Ba2Mn2As2O (P63/mmc)

Ba2Mn2As2O was modelled from Ba2Mn2Bi2O (P63/mmc) by replacing Bi by As.

How was it computed?
The geometry is from PBEsol (420 eV cutoff) under symmetry constraints. Values from the machine-learned potential PET-OMat-S and r2SCAN follow a separate relaxation.

Computing times, on virtual CPUs of a shared Intel Xeon (Granite Rapids) server
Method | k-points | One run
PBEsol | 8×8×2 | 1.8 min on 2 CPUs
r2SCAN | 8×8×2 | 2.2 min on 4 CPUs
HSEsol | 5×5×1 | 73 s on 12 CPUs
PET-OMat-S | n/a | under 1 s on 1 CPU
One run is the wall time to compute the 14-atom cell from scratch, at fixed geometry with those k-points, plus any analysis of its bands, orbitals and charges, which differs between methods.

The formation energy's elemental references include antiferromagnetic fcc Mn. Bulk Ba2Mn2As2O was computed with parallel spins. At its relaxed geometry under PBEsol, the lower of two antiparallel starts ends about 185 meV per magnetic atom lower, so the moment, gap and stability given are not the ground state's.

Where are the atoms?
The crystal is hexagonal (P63/mmc). Its primitive cell in extended XYZ format, in Å:
14
Lattice="4.4269 0 0 -2.2134 3.8338 0 0 0 19.0116" pbc="T T T"
O 2.213 1.278 4.753
O 0 2.556 14.259
Mn 0 2.556 16.274
Mn 2.213 1.278 6.768
Mn 2.213 1.278 2.737
Mn 0 2.556 12.243
Ba 0 0 14.259
Ba 0 0 4.753
Ba 0 0 9.506
Ba 0 0 0
As 2.213 1.278 16.858
As 2.213 1.278 11.66
As 0 2.556 7.352
As 0 2.556 2.154

What does the calculation predict?
Property | Method and value
Formation energy (eV/atom) | PBEsol gives −1.008, r2SCAN gives −1.445
Spin moment per atom (μB) | PBEsol gives 1.37, r2SCAN gives 1.43
Volume per atom (Å³) | PBEsol gives 23.05, PET-OMat-S gives 25.64, r2SCAN gives 24.46
Bulk modulus (GPa) | PBEsol gives 55, PET-OMat-S gives 50

It has no band gap in PBEsol, and the states at the Fermi level are mainly Mn d.

What is known of its stability?
At 0 K, PBEsol finds no imaginary vibration at the zone centre.